NaBiF4 (P4/mmm)

The starting structure is a calculated one, made by putting other elements into a structure from the Materials Project or the Crystallography Open Database and relaxing it with the learned potential PET-OMat.

How was it computed?
HSE06: hybrid DFT (VASP), gave the structure
r2SCAN: meta-GGA DFT (VASP), relaxed for itself
SevenNet-l3i5: machine-learned potential, relaxed for itself
SCAN: meta-GGA DFT (VASP), relaxed for itself

Computing times, on virtual CPUs of a shared Intel Xeon server
Method | k-points | One run
HSE06 (VASP) | 4×4×3 | 9.2 min on 2 CPUs
r2SCAN (VASP) | 7×7×5 | 1.9 min on 1 CPU
SCAN (VASP) | 7×7×5 | 3.2 min on 1 CPU
M11-L (VASP) | 7×7×5 | 19 min on 1 CPU
DD-PBE0 (VASP) | 4×4×3 | 3.3 min on 2 CPUs
HSE06+BSE (VASP) | 7×7×5 | 6.9 min on 16 CPUs
SevenNet-l3i5 | n/a | under 1 s on 1 CPU
One run is the wall time to compute the 6-atom cell from scratch, at fixed geometry with those k-points, plus any analysis of its bands, orbitals and charges, which differs between methods. One run of DD-PBE0 (VASP) leaves out the run for its permittivity. Semilocal runs correct the energies, forces and stresses of HSE06 (VASP) for a coarse k-mesh, and a single run's time leaves them out. The time of a method with +BSE in its name includes its semilocal bands and screening, but not the run whose gap it borrows.

Spin-orbit coupling is left out of the properties listed below, though the crystal holds Bi. The HSE06 k-mesh is coarse, which can put its gap about 0.05 eV off.

Where are the atoms?
The crystal is tetragonal, P4/mmm (No. 123), with a = 3.935 Å, c = 5.586 Å. Its sites are F 4i (0, 1/2, 0.263); Na 1a (0, 0, 0); Bi 1d (1/2, 1/2, 1/2). Na has 8 F at 2.46 Å; Bi has 8 F at 2.37 Å.

What does the calculation predict?
Property | HSE06 | r2SCAN | SevenNet-l3i5 | SCAN
Band gap (eV) | 5.05 | 4.25 | n/a | 4.08
Formation energy (eV/atom) | −2.625 | −2.771 | −2.638 | −2.689
Volume per atom (Å³) | 14.42 | 14.12 | 14.63 | 13.98
Bulk modulus (GPa) | n/a | n/a | 58 | n/a
Harmonic-mean electron mass (m_e) | n/a | 0.508 | n/a | n/a
Shear modulus (GPa) | n/a | n/a | 27 | n/a

In HSE06 the gap is indirect. The hybrid DD-PBE0 in the program VASP disagrees on the band gap, giving 6.67 eV. Excitons were added by the Bethe-Salpeter equation (HSE06+BSE, in VASP), on PBEsol bands moved rigidly to the gap of HSE06. In tests, such excitons' binding energies lay up to 35% above those of published calculations. The ions are held still. In a polar crystal their screening weakens the real binding, at times severalfold if it is well under 1 eV. The equation's k-mesh and limited bands can put its refractive index 5% off, or 10% near the absorption edge. HSE06's gap is often 1 to 3 eV too narrow in a wide-gap crystal, and about 1 eV in a thin film, which puts the excitons too low by as much, and an index up to 15% too high. In HSE06+BSE, the lowest direct exciton's binding energy is 1.11 eV, the lowest bright exciton's energy is 5.15 eV and the mean refractive index at 589 nm is 1.84. The binding energy counts from the smallest direct gap, and that exciton is bright.

What is known of its stability?
At 0 K, PBEsol in the program VASP finds no imaginary vibration at the zone centre, though SevenNet-l3i5 finds it unstable, with imaginary vibration in a supercell of 48 atoms (down to 43i cm⁻¹).